Relaxed structures: BiNbO4

Superlattices of BiNbO4 and SbNbO4 were built with (001) interfaces. Each has n planes of Bi and then n of Sb, and n was varied. Each stands free: its atoms and lattice relaxed, so the two kinds of layer share one in-plane lattice. The two pure crystals are given unstrained, in the same structure.

BiNbO4 (Cmc21), relaxed in PBEsol (VASP):
{"group": "Cmc2_1", "cell": {"a": 3.904, "b": 15.028, "c": 5.599}, "sites": [["Bi", "4a", 0, 0.1904, 0.498], ["Nb", "4a", 0, 0.4177, 0.5424], ["O", "4a", 0, 0.093, 0.0795], ["O", "4a", 0, 0.3005, 0.7708], ["O", "4a", 0, 0.3257, 0.2971], ["O", "4a", 0, 0.4782, 0.8647]]}

BiNbO4 (Cmc21), relaxed in LDA (GPAW):
{"group": "Cmc2_1", "cell": {"a": 3.861, "b": 14.767, "c": 5.536}, "sites": [["Bi", "4a", 0, 0.1887, 0.4953], ["Nb", "4a", 0, 0.4181, 0.5401], ["O", "4a", 0, 0.0926, 0.0814], ["O", "4a", 0, 0.2991, 0.7695], ["O", "4a", 0, 0.3264, 0.2969], ["O", "4a", 0, 0.4764, 0.8693]]}

BiNbO4 (Cmc21), relaxed in r2SCAN+rVV10 (VASP):
{"group": "Cmc2_1", "cell": {"a": 3.916, "b": 14.931, "c": 5.574}, "sites": [["Bi", "4a", 0, 0.1886, 0.9968], ["Nb", "4a", 0, 0.4177, 0.9585], ["O", "4a", 0, 0.0926, 0.4276], ["O", "4a", 0, 0.2996, 0.7294], ["O", "4a", 0, 0.3254, 0.2047], ["O", "4a", 0, 0.4756, 0.6304]]}

BiNbO4 (Cmc21), relaxed in WC (SIESTA):
{"group": "Cmc2_1", "cell": {"a": 3.921, "b": 14.976, "c": 5.587}, "sites": [["Bi", "4a", 0, 0.1849, 0.5055], ["Nb", "4a", 0, 0.4182, 0.543], ["O", "4a", 0, 0.0911, 0.074], ["O", "4a", 0, 0.3, 0.7666], ["O", "4a", 0, 0.3291, 0.2882], ["O", "4a", 0, 0.4732, 0.8752]]}

BiSbNb2O8 (Cm), 1 + 1 superlattice, unstable to distortion according to a learned potential, relaxed in r2SCAN (VASP):
{"group": "Cm", "cell": {"a": 15.165, "b": 3.899, "c": 5.647, "beta": 92.09}, "sites": [["Bi", "2a", 0.1931, 0, 0.9952], ["Nb", "2a", 0.0814, 0.5, 0.4607], ["Nb", "2a", 0.4158, 0, 0.9528], ["O", "2a", 0.017, 0.5, 0.1506], ["O", "2a", 0.0956, 0, 0.4371], ["O", "2a", 0.1839, 0.5, 0.7067], ["O", "2a", 0.1986, 0.5, 0.243], ["O", "2a", 0.2994, 0, 0.702], ["O", "2a", 0.3227, 0, 0.1726], ["O", "2a", 0.4045, 0.5, 0.9065], ["O", "2a", 0.4873, 0, 0.6542], ["Sb", "2a", 0.3005, 0.5, 0.5134]]}

BiSbNb2O8 (Cm), 1 + 1 superlattice, unstable to distortion according to a learned potential, relaxed in PBEsol (VASP):
{"group": "Cm", "cell": {"a": 15.079, "b": 3.89, "c": 5.608, "beta": 91.53}, "sites": [["Bi", "2a", 0.1925, 0, 0.0041], ["Nb", "2a", 0.0818, 0.5, 0.4586], ["Nb", "2a", 0.4157, 0, 0.9543], ["O", "2a", 0.0191, 0.5, 0.143], ["O", "2a", 0.0954, 0, 0.4248], ["O", "2a", 0.1811, 0.5, 0.705], ["O", "2a", 0.2, 0.5, 0.2399], ["O", "2a", 0.2994, 0, 0.7094], ["O", "2a", 0.3243, 0, 0.1854], ["O", "2a", 0.4036, 0.5, 0.906], ["O", "2a", 0.4848, 0, 0.6479], ["Sb", "2a", 0.3022, 0.5, 0.5163]]}

BiSbNb2O8 (Cm), 1 + 1 superlattice, unstable to distortion according to a learned potential, relaxed in LDA (GPAW):
{"group": "Cm", "cell": {"a": 14.813, "b": 3.847, "c": 5.541, "beta": 91.32}, "sites": [["Bi", "2a", 0.1906, 0, 0.0076], ["Nb", "2a", 0.0812, 0.5, 0.4599], ["Nb", "2a", 0.4161, 0, 0.958], ["O", "2a", 0.0215, 0.5, 0.1375], ["O", "2a", 0.0952, 0, 0.4208], ["O", "2a", 0.1802, 0.5, 0.7035], ["O", "2a", 0.2016, 0.5, 0.2395], ["O", "2a", 0.2986, 0, 0.7122], ["O", "2a", 0.3245, 0, 0.1876], ["O", "2a", 0.4044, 0.5, 0.9079], ["O", "2a", 0.4828, 0, 0.6426], ["Sb", "2a", 0.3034, 0.5, 0.5176]]}

BiSbNb2O8 (Cm), 1 + 1 superlattice, unstable to distortion according to a learned potential, relaxed in r2SCAN+rVV10 (VASP):
{"group": "Cm", "cell": {"a": 14.994, "b": 3.903, "c": 5.58, "beta": 91.89}, "sites": [["Bi", "2a", 0.191, 0, 0.9915], ["Nb", "2a", 0.0814, 0.5, 0.4603], ["Nb", "2a", 0.4158, 0, 0.954], ["O", "2a", 0.022, 0.5, 0.1407], ["O", "2a", 0.0954, 0, 0.4433], ["O", "2a", 0.1835, 0.5, 0.7106], ["O", "2a", 0.1999, 0.5, 0.2443], ["O", "2a", 0.2987, 0, 0.7034], ["O", "2a", 0.3224, 0, 0.1795], ["O", "2a", 0.405, 0.5, 0.9142], ["O", "2a", 0.4823, 0, 0.6441], ["Sb", "2a", 0.3026, 0.5, 0.509]]}

BiSbNb2O8 (Cm), 1 + 1 superlattice, unstable to distortion according to a learned potential, relaxed in HSE06 (VASP):
{"group": "Cm", "cell": {"a": 15.203, "b": 3.871, "c": 5.677, "beta": 91.87}, "sites": [["Bi", "2a", 0.1943, 0, 0.0059], ["Nb", "2a", 0.0817, 0.5, 0.4596], ["Nb", "2a", 0.4155, 0, 0.9531], ["O", "2a", 0.0119, 0.5, 0.1581], ["O", "2a", 0.0953, 0, 0.4226], ["O", "2a", 0.183, 0.5, 0.6986], ["O", "2a", 0.1978, 0.5, 0.2384], ["O", "2a", 0.3008, 0, 0.7053], ["O", "2a", 0.3232, 0, 0.1707], ["O", "2a", 0.4041, 0.5, 0.899], ["O", "2a", 0.4925, 0, 0.663], ["Sb", "2a", 0.2998, 0.5, 0.5206]]}

BiSbNb2O8 (Cm), 1 + 1 superlattice, unstable to distortion according to a learned potential, relaxed in WC (SIESTA):
{"group": "Cm", "cell": {"a": 15.008, "b": 3.915, "c": 5.558, "beta": 90.85}, "sites": [["Bi", "2a", 0.1875, 0, 0.9915], ["Nb", "2a", 0.0809, 0.5, 0.456], ["Nb", "2a", 0.416, 0, 0.9577], ["O", "2a", 0.0259, 0.5, 0.1288], ["O", "2a", 0.0936, 0, 0.4323], ["O", "2a", 0.178, 0.5, 0.7087], ["O", "2a", 0.2006, 0.5, 0.2379], ["O", "2a", 0.3005, 0, 0.7176], ["O", "2a", 0.3255, 0, 0.204], ["O", "2a", 0.4062, 0.5, 0.9256], ["O", "2a", 0.4784, 0, 0.6367], ["Sb", "2a", 0.3069, 0.5, 0.498]]}

BiSbNb2O8 (Cm), 2 + 2 superlattice, unstable to distortion according to a learned potential, relaxed in r2SCAN (VASP):
{"group": "Cm", "cell": {"a": 15.132, "b": 3.896, "c": 11.286, "beta": 90.09}, "sites": [["Bi", "2a", 0.1902, 0, 0.2488], ["Bi", "2a", 0.3057, 0.5, 0.9994], ["Nb", "2a", 0.0822, 0.5, 0.0192], ["Nb", "2a", 0.0834, 0.5, 0.5232], ["Nb", "2a", 0.416, 0, 0.2713], ["Nb", "2a", 0.4185, 0, 0.7712], ["O", "2a", 0.0144, 0.5, 0.1772], ["O", "2a", 0.017, 0.5, 0.6739], ["O", "2a", 0.0923, 0, 0.0451], ["O", "2a", 0.0983, 0, 0.5371], ["O", "2a", 0.1755, 0.5, 0.9048], ["O", "2a", 0.1829, 0.5, 0.4047], ["O", "2a", 0.1965, 0.5, 0.1392], ["O", "2a", 0.2039, 0.5, 0.6373], ["O", "2a", 0.2983, 0, 0.8825], ["O", "2a", 0.3014, 0, 0.394], ["O", "2a", 0.3206, 0, 0.1516], ["O", "2a", 0.3213, 0, 0.6568], ["O", "2a", 0.401, 0.5, 0.2907], ["O", "2a", 0.4076, 0.5, 0.792], ["O", "2a", 0.4794, 0, 0.9291], ["O", "2a", 0.4887, 0, 0.4218], ["Sb", "2a", 0.2022, 0, 0.7424], ["Sb", "2a", 0.3025, 0.5, 0.492]]}

BiSbNb2O8 (Cm), 2 + 2 superlattice, unstable to distortion according to a learned potential, relaxed in PBEsol (VASP):
{"group": "Cm", "cell": {"a": 15.061, "b": 3.89, "c": 11.19, "beta": 90.03}, "sites": [["Bi", "2a", 0.1899, 0, 0.2485], ["Bi", "2a", 0.307, 0.5, 0.9988], ["Nb", "2a", 0.0824, 0.5, 0.0191], ["Nb", "2a", 0.0835, 0.5, 0.5239], ["Nb", "2a", 0.4164, 0, 0.2718], ["Nb", "2a", 0.4179, 0, 0.7716], ["O", "2a", 0.0171, 0.5, 0.1795], ["O", "2a", 0.019, 0.5, 0.6772], ["O", "2a", 0.0927, 0, 0.0439], ["O", "2a", 0.0982, 0, 0.5386], ["O", "2a", 0.1747, 0.5, 0.9008], ["O", "2a", 0.1814, 0.5, 0.4025], ["O", "2a", 0.1972, 0.5, 0.1377], ["O", "2a", 0.2035, 0.5, 0.637], ["O", "2a", 0.2981, 0, 0.8825], ["O", "2a", 0.3011, 0, 0.3928], ["O", "2a", 0.322, 0, 0.6539], ["O", "2a", 0.3223, 0, 0.1494], ["O", "2a", 0.4015, 0.5, 0.2913], ["O", "2a", 0.407, 0.5, 0.7923], ["O", "2a", 0.4774, 0, 0.9316], ["O", "2a", 0.4862, 0, 0.425], ["Sb", "2a", 0.2003, 0, 0.7429], ["Sb", "2a", 0.3033, 0.5, 0.4926]]}

BiSbNb2O8 (Cm), 2 + 2 superlattice, unstable to distortion according to a learned potential, relaxed in HSE06 (VASP):
{"group": "Cm", "cell": {"a": 15.152, "b": 3.869, "c": 11.386, "beta": 90.11}, "sites": [["Bi", "2a", 0.1914, 0, 0.2434], ["Bi", "2a", 0.3039, 0.5, 0.9927], ["Nb", "2a", 0.0818, 0.5, 0.02], ["Nb", "2a", 0.0845, 0.5, 0.5233], ["Nb", "2a", 0.4157, 0, 0.2723], ["Nb", "2a", 0.4181, 0, 0.7707], ["O", "2a", 0.0092, 0.5, 0.1738], ["O", "2a", 0.0118, 0.5, 0.6691], ["O", "2a", 0.092, 0, 0.0504], ["O", "2a", 0.0992, 0, 0.5436], ["O", "2a", 0.1746, 0.5, 0.9087], ["O", "2a", 0.183, 0.5, 0.4071], ["O", "2a", 0.1958, 0.5, 0.139], ["O", "2a", 0.2022, 0.5, 0.6387], ["O", "2a", 0.2992, 0, 0.8829], ["O", "2a", 0.3029, 0, 0.3941], ["O", "2a", 0.3211, 0, 0.1564], ["O", "2a", 0.3217, 0, 0.6586], ["O", "2a", 0.401, 0.5, 0.2993], ["O", "2a", 0.407, 0.5, 0.7958], ["O", "2a", 0.4841, 0, 0.9246], ["O", "2a", 0.4945, 0, 0.4182], ["Sb", "2a", 0.2019, 0, 0.7362], ["Sb", "2a", 0.3035, 0.5, 0.4863]]}

SbNbO4 (Cmc21), relaxed in r2SCAN (VASP):
{"group": "Cmc2_1", "cell": {"a": 3.929, "b": 14.698, "c": 5.774}, "sites": [["Nb", "4a", 0, 0.408, 0.9711], ["O", "4a", 0, 0.1025, 0.3848], ["O", "4a", 0, 0.2993, 0.1501], ["O", "4a", 0, 0.3253, 0.6775], ["O", "4a", 0, 0.487, 0.2174], ["Sb", "4a", 0, 0.1694, 0.0466]]}

SbNbO4 (Cmc21), relaxed in PBEsol (VASP):
{"group": "Cmc2_1", "cell": {"a": 3.91, "b": 14.749, "c": 5.713}, "sites": [["Nb", "4a", 0, 0.4089, 0.9685], ["O", "4a", 0, 0.1018, 0.3843], ["O", "4a", 0, 0.3015, 0.1572], ["O", "4a", 0, 0.3231, 0.6798], ["O", "4a", 0, 0.4878, 0.2179], ["Sb", "4a", 0, 0.1728, 0.0397]]}

SbNbO4 (Cmc21), relaxed in r2SCAN+rVV10 (VASP):
{"group": "Cmc2_1", "cell": {"a": 3.923, "b": 14.631, "c": 5.709}, "sites": [["Nb", "4a", 0, 0.4075, 0.5277], ["O", "4a", 0, 0.1024, 0.1144], ["O", "4a", 0, 0.2974, 0.3492], ["O", "4a", 0, 0.3267, 0.8269], ["O", "4a", 0, 0.4854, 0.275], ["Sb", "4a", 0, 0.1678, 0.4594]]}
